Tetragonal Mg2Sc2Au from first principles

This crystal was built from Mg2Sc2Ir (I4/mmm) by replacing Ir by Au.

Structure relaxed by r2SCAN in our DFT code. Relaxed separately: the hybrid HSE06 (our DFT code).

Computing times, on virtual CPUs of a shared Intel Xeon server
Method | k-points | One run
r2SCAN (our DFT code) | 11×11×11 | 1.7 min on 1 CPU
r2SCAN (VASP) | 11×11×11 | not given
r2SCAN+SOC (our DFT code) | 11×11×11 | 2.1 min on 2 CPUs
HSE06 (our DFT code) | 9×9×9 | 58 s on 8 CPUs
HSE12 (our DFT code) | 9×9×9 | 73 s on 8 CPUs
One run is the wall time to compute the 5-atom cell from scratch, at fixed geometry with those k-points, plus any analysis of its bands, orbitals and charges, which differs between methods.

The plasma energy is the unscreened one, from the bands' slopes on the Fermi surface, which was sampled on a fine grid of its own, and not on the k-mesh. It is not the plasmon's energy, which is shifted by transitions between bands. Among metals that have been measured, Drude fits to optical data mostly come within 10% of such values for simple and noble metals. They are up to about 40% lower for transition metals and their compounds, and lower still for strongly correlated ones. The mean over directions is a root mean square, and can be far from the value in any one direction: here the values in the basal plane and along c differ by a factor of up to 2.1. Spin-orbit coupling can matter with Au: in tests on metals with 5d elements, it lowered the plasma energy by 5% typically and 17% at most. The product ρλ of resistivity and mean free path follows from the Fermi surface alone, which was sampled on a fine grid of its own, and not on the k-mesh. It assumes one mean free path λ for all electrons, and gives neither ρ nor λ by itself. The smaller it is, the less resistivity a thin film's or wire's surfaces add. As a guide to real films it is rough: among metals that have been measured, fits to resistivity against thickness match it for some, and are larger for most, at times tenfold. The mean over directions is a harmonic one, and can be far from the value in any one direction: here the values in the basal plane and along c differ by a factor of up to 3.4. Spin-orbit coupling can matter with Au: in tests on W and Pt, it raised ρλ by 10 to 25%. HSE06 tends to make a metal's bands too wide and its moments too large, so a GGA is often nearer to measurement.

data_Mg2Sc2Au
_symmetry_space_group_name_H-M 'I4/mmm'
_symmetry_Int_Tables_number 139
_cell_length_a 3.409
_cell_length_b 3.409
_cell_length_c 18.622
_cell_angle_alpha 90
_cell_angle_beta 90
_cell_angle_gamma 90
loop_
_atom_site_label
_atom_site_fract_x
_atom_site_fract_y
_atom_site_fract_z
Mg1 0 0 0.2011
Sc1 0 0 0.4124
Au1 0 0 0

Method | Formation energy (eV/atom) | Volume per atom (Å³) | Drude plasma energy (mean over directions), in eV | Resistivity times mean free path, ρλ (mean over directions), in 10⁻¹⁶ Ω m²
r2SCAN | −0.374 | 21.64 | 3.77 | 16.5
HSE06 | −0.365 | 21.92 | n/a | n/a

It has no band gap in r2SCAN, and the states at the Fermi level are mainly Sc d. It has none in HSE06 or HSE12 either.

At 0 K, PBEsol in our DFT code finds an imaginary vibration in a supercell of 320 atoms, which may only come from too few k-points, though HSE06 finds no imaginary vibration at the zone centre.